Relaxed structures: BaMg5Ga2

Films of BaMg5Ga2 were cut with (010) or (100) faces. Each has the bulk's composition, and bare surfaces. Indices refer to the conventional cell of the ordered crystal (Immm). The in-plane lattice was held at the bulk's, and all atoms relaxed.

BaMg5Ga2 (Immm), relaxed in r2SCAN:
{"group": "Immm", "cell": {"a": 4.516, "b": 8.169, "c": 10.862}, "sites": [["Ba", "2a", 0, 0, 0], ["Ga", "4j", 0, 0.5, 0.2511], ["Mg", "2d", 0, 0.5, 0], ["Mg", "8l", 0, 0.1824, 0.3421]]}

BaMg5Ga2 (Immm), relaxed in r2SCAN+SOC:
{"group": "Immm", "cell": {"a": 4.516, "b": 8.169, "c": 10.859}, "sites": [["Ba", "2a", 0, 0, 0], ["Ga", "4j", 0, 0.5, 0.2511], ["Mg", "2d", 0, 0.5, 0], ["Mg", "8l", 0, 0.1824, 0.342]]}

The (010) surface of BaMg5Ga2 (Immm), 12.2 Å film, relaxed in r2SCAN:
24
Lattice="10.8624 0 0 0 4.5157 0 0 0 24.1405" pbc="T T F"
Mg 1.62 2.258 6.6
Mg 9.243 2.258 6.6
Ga 2.751 0 7.906
Ga 8.111 0 7.906
Ba 5.431 2.258 7.854
Mg 0 0 8.007
Mg 1.768 2.258 9.496
Mg 9.094 2.258 9.496
Mg 3.708 0 10.557
Mg 7.155 0 10.557
Ba 0 0 12.07
Ga 2.714 2.258 12.07
Mg 5.431 2.258 12.07
Ga 8.148 2.258 12.07
Mg 3.708 0 13.584
Mg 7.155 0 13.584
Mg 1.768 2.258 14.644
Mg 9.094 2.258 14.644
Mg 0 0 16.134
Ga 2.751 0 16.235
Ga 8.111 0 16.235
Ba 5.431 2.258 16.287
Mg 1.62 2.258 17.54
Mg 9.243 2.258 17.54

The (010) surface of BaMg5Ga2 (Immm), 12.2 Å film, relaxed in PBEsol:
24
Lattice="10.7447 0 0 0 4.4774 0 0 0 24.1405" pbc="T T F"
Mg 1.619 2.239 6.584
Mg 9.126 2.239 6.584
Ga 2.761 0 7.896
Ga 7.984 0 7.896
Ba 5.372 2.239 7.905
Mg 0 0 8.028
Mg 1.719 2.239 9.504
Mg 9.025 2.239 9.504
Mg 3.677 0 10.547
Mg 7.068 0 10.547
Ba 0 0 12.07
Ga 2.653 2.239 12.07
Mg 5.372 2.239 12.07
Ga 8.091 2.239 12.07
Mg 3.677 0 13.593
Mg 7.068 0 13.593
Mg 1.719 2.239 14.636
Mg 9.025 2.239 14.636
Mg 0 0 16.113
Ga 2.761 0 16.245
Ga 7.984 0 16.245
Ba 5.372 2.239 16.235
Mg 1.619 2.239 17.556
Mg 9.126 2.239 17.556

The (100) surface of BaMg5Ga2 (Immm), 11.2 Å film, relaxed in r2SCAN:
40
Lattice="8.169 0 0 0 10.8624 0 0 0 21.9552" pbc="T T F"
Ba 4.084 5.431 6.542
Mg 0 5.431 6.558
Mg 2.489 1.591 6.684
Mg 5.68 1.591 6.684
Ga 0 2.734 6.667
Ga 0 8.129 6.667
Mg 2.489 9.272 6.684
Mg 5.68 9.272 6.684
Ga 4.084 2.772 8.693
Ga 4.084 8.09 8.693
Ba 0 0 8.803
Mg 4.084 0 8.844
Mg 1.525 3.784 8.781
Mg 6.644 3.784 8.781
Mg 1.525 7.078 8.781
Mg 6.644 7.078 8.781
Mg 2.579 1.706 10.978
Mg 5.59 1.706 10.978
Ga 0 2.723 10.978
Mg 0 5.431 10.978
Ba 4.084 5.431 10.978
Ga 0 8.14 10.978
Mg 2.579 9.156 10.978
Mg 5.59 9.156 10.978
Mg 4.084 0 13.111
Ba 0 0 13.152
Mg 1.525 3.784 13.174
Mg 6.644 3.784 13.174
Mg 1.525 7.078 13.174
Mg 6.644 7.078 13.174
Ga 4.084 2.772 13.262
Ga 4.084 8.09 13.262
Mg 2.489 1.591 15.271
Mg 5.68 1.591 15.271
Ga 0 2.734 15.288
Ga 0 8.129 15.288
Mg 2.489 9.272 15.271
Mg 5.68 9.272 15.271
Mg 0 5.431 15.397
Ba 4.084 5.431 15.414

The (100) surface of BaMg5Ga2 (Immm), 11.2 Å film, relaxed in PBEsol:
40
Lattice="8.1509 0 0 0 10.7447 0 0 0 21.9552" pbc="T T F"
Mg 0 5.372 6.545
Ba 4.075 5.372 6.608
Mg 2.491 1.571 6.7
Mg 5.66 1.571 6.7
Ga 0 2.681 6.702
Ga 0 8.064 6.702
Mg 2.491 9.174 6.7
Mg 5.66 9.174 6.7
Ga 4.075 2.759 8.719
Ga 4.075 7.985 8.719
Ba 0 0 8.805
Mg 1.527 3.758 8.802
Mg 6.624 3.758 8.802
Mg 1.527 6.986 8.802
Mg 6.624 6.986 8.802
Mg 4.075 0 8.852
Mg 2.566 1.665 10.978
Mg 5.585 1.665 10.978
Ga 0 2.663 10.978
Mg 0 5.372 10.978
Ba 4.075 5.372 10.978
Ga 0 8.082 10.978
Mg 2.566 9.079 10.978
Mg 5.585 9.079 10.978
Mg 4.075 0 13.103
Ba 0 0 13.15
Ga 4.075 2.759 13.237
Mg 1.527 3.758 13.153
Mg 6.624 3.758 13.153
Mg 1.527 6.986 13.153
Mg 6.624 6.986 13.153
Ga 4.075 7.985 13.237
Mg 2.491 1.571 15.255
Mg 5.66 1.571 15.255
Ga 0 2.681 15.253
Ba 4.075 5.372 15.347
Ga 0 8.064 15.253
Mg 2.491 9.174 15.255
Mg 5.66 9.174 15.255
Mg 0 5.372 15.411

The (100) surface of BaMg5Ga2 (Immm), 11.2 Å film, relaxed in r2SCAN+SOC:
40
Lattice="8.169 0 0 0 10.8587 0 0 0 21.9552" pbc="T T F"
Mg 0 5.429 6.546
Ba 4.085 5.429 6.536
Mg 2.49 1.592 6.678
Mg 5.679 1.592 6.678
Ga 0 2.734 6.658
Ga 0 8.125 6.658
Mg 2.49 9.266 6.678
Mg 5.679 9.266 6.678
Ga 4.085 2.772 8.692
Ga 4.085 8.086 8.692
Ba 0 0 8.799
Mg 4.085 0 8.841
Mg 1.523 3.782 8.777
Mg 6.646 3.782 8.777
Mg 1.523 7.076 8.777
Mg 6.646 7.076 8.777
Mg 2.579 1.707 10.978
Mg 5.59 1.707 10.978
Ga 0 2.722 10.978
Mg 0 5.429 10.978
Ba 4.085 5.429 10.978
Ga 0 8.137 10.978
Mg 2.579 9.152 10.978
Mg 5.59 9.152 10.978
Mg 4.085 0 13.114
Ba 0 0 13.156
Mg 1.523 3.782 13.178
Mg 6.646 3.782 13.178
Mg 1.523 7.076 13.178
Mg 6.646 7.076 13.178
Ga 4.085 2.772 13.263
Ga 4.085 8.086 13.263
Mg 2.49 1.592 15.278
Mg 5.679 1.592 15.278
Ga 0 2.734 15.297
Ga 0 8.125 15.297
Mg 2.49 9.266 15.278
Mg 5.679 9.266 15.278
Mg 0 5.429 15.409
Ba 4.085 5.429 15.42
